Relaxed structures: Al2AsSb

In Al2AsSb, a fraction x of the As atoms was replaced by P. Every composition used one cell of 8 atoms with 2 of these sites, and the atoms and the lattice relaxed.

Al2AsSb (Pmn21), relaxed in PBE (VASP):
{"group": "Pmn2_1", "cell": {"a": 4.232, "b": 8.479, "c": 5.956}, "sites": [["Al", "2a", 0, 0.1408, 0.0183], ["Al", "2a", 0, 0.6117, 0.9829], ["As", "2a", 0, 0.3849, 0.2503], ["Sb", "2a", 0, 0.8681, 0.2485]]}

Al2AsSb (Pmn21), relaxed in PW91 (GPAW):
{"group": "Pmn2_1", "cell": {"a": 4.224, "b": 8.462, "c": 5.946}, "sites": [["Al", "2a", 0, 0.1402, 0.0178], ["Al", "2a", 0, 0.6121, 0.9834], ["As", "2a", 0, 0.3846, 0.2502], ["Sb", "2a", 0, 0.8683, 0.2487]]}

Al2AsSb (Pmn21), relaxed in PBE+D4 (CP2K):
{"group": "Pmn2_1", "cell": {"a": 4.187, "b": 8.39, "c": 5.892}, "sites": [["Al", "2a", 0, 0.1407, 0.0184], ["Al", "2a", 0, 0.6121, 0.9827], ["As", "2a", 0, 0.3852, 0.2507], ["Sb", "2a", 0, 0.8682, 0.2483]]}

Al4AsPSb2 (Pm), relaxed in PW91 (GPAW):
{"group": "Pm", "cell": {"a": 5.88, "b": 4.18, "c": 8.385, "beta": 90.02}, "sites": [["Al", "1a", 0.0291, 0, 0.3876], ["Al", "1a", 0.9778, 0, 0.8594], ["Al", "1b", 0.4774, 0.5, 0.1477], ["Al", "1b", 0.512, 0.5, 0.6054], ["As", "1a", 0.7499, 0, 0.6109], ["P", "1b", 0.2499, 0.5, 0.3851], ["Sb", "1a", 0.7517, 0, 0.1351], ["Sb", "1b", 0.2522, 0.5, 0.8688]]}

Al4AsPSb2 (Pm), relaxed in PBE+D4 (CP2K):
{"group": "Pm", "cell": {"a": 5.824, "b": 4.143, "c": 8.312, "beta": 90.02}, "sites": [["Al", "1a", 0.0304, 0, 0.3877], ["Al", "1a", 0.9768, 0, 0.8589], ["Al", "1b", 0.4767, 0.5, 0.1483], ["Al", "1b", 0.5126, 0.5, 0.6052], ["As", "1a", 0.7495, 0, 0.61], ["P", "1b", 0.2493, 0.5, 0.3856], ["Sb", "1a", 0.7522, 0, 0.1356], ["Sb", "1b", 0.2526, 0.5, 0.8687]]}

Al2PSb (Pmn21), relaxed in PBE (VASP):
{"group": "Pmn2_1", "cell": {"a": 4.142, "b": 8.322, "c": 5.823}, "sites": [["Al", "2a", 0, 0.149, 0.0279], ["Al", "2a", 0, 0.6054, 0.9747], ["P", "2a", 0, 0.3904, 0.2501], ["Sb", "2a", 0, 0.8655, 0.2473]]}

Al2PSb (Pmn21), relaxed in PW91 (GPAW):
{"group": "Pmn2_1", "cell": {"a": 4.136, "b": 8.309, "c": 5.815}, "sites": [["Al", "2a", 0, 0.1481, 0.0271], ["Al", "2a", 0, 0.6059, 0.9754], ["P", "2a", 0, 0.3898, 0.25], ["Sb", "2a", 0, 0.8656, 0.2475]]}

Al2PSb (Pmn21), relaxed in PBE+D4 (CP2K):
{"group": "Pmn2_1", "cell": {"a": 4.099, "b": 8.235, "c": 5.756}, "sites": [["Al", "2a", 0, 0.1489, 0.0282], ["Al", "2a", 0, 0.6056, 0.9743], ["P", "2a", 0, 0.3907, 0.2506], ["Sb", "2a", 0, 0.8653, 0.2469]]}
